Tetragonal Li2CdSnTe4 from first principles

Li2CdSnTe4 was modelled from Cu2CdSnTe4 (I-42m) by replacing Cu by Li.

Structure relaxed by r2SCAN in our DFT code. Relaxed separately: the hybrid HSE06 (our DFT code), PBEsol (our DFT code) and the machine-learned potential PET-OMat-S.

Computing times, on virtual CPUs of a shared AMD EPYC server
Method | k-points | One run
r2SCAN (our DFT code) | 8×8×8 | 2.9 min on 1 CPU
PBEsol (our DFT code) | 8×8×8 | 96 s on 1 CPU
r2SCANh (VASP) | 3×3×3 | not given
HSE06 (our DFT code) | 8×8×8 | 62 s on 16 CPUs
PET-OMat-S | n/a | under 1 s on 1 CPU
One run is the wall time to compute the 8-atom cell from scratch, at fixed geometry with those k-points, plus any analysis of its bands, orbitals and charges, which differs between methods. Semilocal runs correct the energies, forces and stresses of r2SCANh (VASP) for a coarse k-mesh, and a single run's time leaves them out.

Spin-orbit coupling is left out of the properties listed below, though the crystal holds Te.

The crystal is tetragonal (I-42m). Its primitive cell in JSON:
{"lattice_angstrom": [[-3.195, 3.195, 6.464], [3.195, -3.195, 6.464], [3.195, 3.195, -6.464]], "species": ["Li", "Li", "Cd", "Sn", "Te", "Te", "Te", "Te"], "fractional": [[0.25, 0.75, 0.5], [0.75, 0.25, 0.5], [0.0, 0.0, 0.0], [0.5, 0.5, 0.0], [0.1259, 0.6141, 0.0], [0.3859, 0.3859, 0.5118], [0.6141, 0.1259, 0.0], [0.8741, 0.8741, 0.4882]]}

Li has 4 Te at 2.74 Å; Cd has 4 Te at 2.86 Å; Sn has 4 Te at 2.77 Å.

Property | r2SCAN | HSE06 | PBEsol | PET-OMat-S
Band gap (eV) | 1.19 | 1.62 | 0.78 | n/a
Formation energy (eV/atom) | −0.673 | −0.677 | −0.507 | −0.577
Volume per atom (Å³) | 32.99 | 32.85 | 31.89 | 33.72
Bulk modulus (GPa) | n/a | n/a | n/a | 25
Harmonic-mean hole mass (m_e) | 0.37 | 0.37 | 0.28 | n/a
Highest TO phonon at Γ (cm⁻¹) | 325 | n/a | 343 | 309

In r2SCAN the gap is direct; the valence edge is mainly Te p; the conduction edge is mainly Te p and Sn s.

At 0 K, r2SCAN finds no imaginary vibration at the zone centre.